Computed properties of InNbO2S2 (Cmmm)

InNbO2S2 was built from InTaO2S2 (Cmmm; itself made from RuO2 by substitution) by replacing Ta by Nb.

VASP relaxed the cell in PBE, with PBE PAW potentials (O, S, Nb_sv, In_d), a 520 eV cutoff, Gaussian smearing of 0.1 eV. That geometry also served for LAK (VASP). A copy was also relaxed with the machine-learned potential PET-MAD-S 1.6.

Computing times, on virtual CPUs of a shared server
Method | k-points | One run
PBE (VASP) | 7×7×11 | 3.7 min on 1 CPU
LAK (VASP) | 7×7×11 | 5.8 min on 2 CPUs
PET-MAD-S 1.6 | n/a | under 1 s on 1 CPU
One run is the wall time to compute the 6-atom cell from scratch, at fixed geometry with those k-points, plus any analysis of its bands, orbitals and charges, which differs between methods.

A machine-learned potential finds that this structure, once disturbed, distorts and gains at least 7 meV per atom. The density of states is a broadened average over interpolated bands, and can be 20% or more from the value at the Fermi level itself. The formation energy's elemental references include the S8 molecule.

data_InNbO2S2
_symmetry_space_group_name_H-M 'Cmmm'
_symmetry_Int_Tables_number 65
_cell_length_a 6.763
_cell_length_b 8.94
_cell_length_c 3.359
_cell_angle_alpha 90
_cell_angle_beta 90
_cell_angle_gamma 90
loop_
_atom_site_label
_atom_site_fract_x
_atom_site_fract_y
_atom_site_fract_z
O1 0.206 0 0.5
S1 0 0.3004 0
In1 0 0 0
Nb1 0 0.5 0.5

At 0 K, PET-MAD-S 1.6 finds it unstable, with imaginary vibration at the zone centre (down to 73i cm⁻¹).

Formation energy (eV/atom): PBE gives −1.315
Volume per atom (Å³): PBE gives 16.92, PET-MAD-S 1.6 gives 16.53
Bulk modulus (GPa): PET-MAD-S 1.6 gives 125
Density of states at E_F (states/eV per atom): PBE gives 0.26, LAK gives 0.19

It has no band gap in PBE, and the states at the Fermi level are mainly S p.